Relaxed structures: CoAgAl2

The amount of Ni in strained CoAgAl2 was varied, by putting it in place of one Co atom in cells of 32 and 16 atoms. In each cell the atoms and the lattice normal to the strained plane relaxed.

CoAgAl2 (P4/mmm), under -3% of biaxial strain in the (001) plane (on the ordered crystal's own axes), spin-polarized, relaxed in PBEsol (VASP):
{"group": "P4/mmm", "cell": {"a": 2.764, "c": 7.02}, "sites": [["Ag", "1b", 0, 0, 0.5], ["Al", "2h", 0.5, 0.5, 0.2058], ["Co", "1a", 0, 0, 0]]}

Ni substituting for Co in CoAgAl2 (P4/mmm), under -3% of biaxial strain in the (001) plane (on the ordered crystal's own axes), 12.5% Ni, spin-polarized, relaxed in PBEsol (VASP):
{"group": "I4/mmm", "cell": {"a": 7.819, "c": 14.113}, "sites": [["Ag", "4d", 0, 0.5, 0.25], ["Ag", "4e", 0, 0, 0.251], ["Ag", "8f", 0.25, 0.25, 0.25], ["Al", "16n", 0, 0.2499, 0.3976], ["Al", "16n", 0, 0.2512, 0.104], ["Co", "2b", 0, 0, 0.5], ["Co", "4c", 0, 0.5, 0], ["Co", "8h", 0.2492, 0.2492, 0], ["Ni", "2a", 0, 0, 0]]}

Ni substituting for Co in CoAgAl2 (P4/mmm), under -3% of biaxial strain in the (001) plane (on the ordered crystal's own axes), 25% Ni, spin-polarized, relaxed in PBEsol (VASP):
{"group": "I4/mmm", "cell": {"a": 5.529, "c": 14.108}, "sites": [["Ag", "4d", 0, 0.5, 0.25], ["Ag", "4e", 0, 0, 0.2487], ["Al", "16m", 0.249, 0.249, 0.3966], ["Co", "2b", 0, 0, 0.5], ["Co", "4c", 0, 0.5, 0], ["Ni", "2a", 0, 0, 0]]}
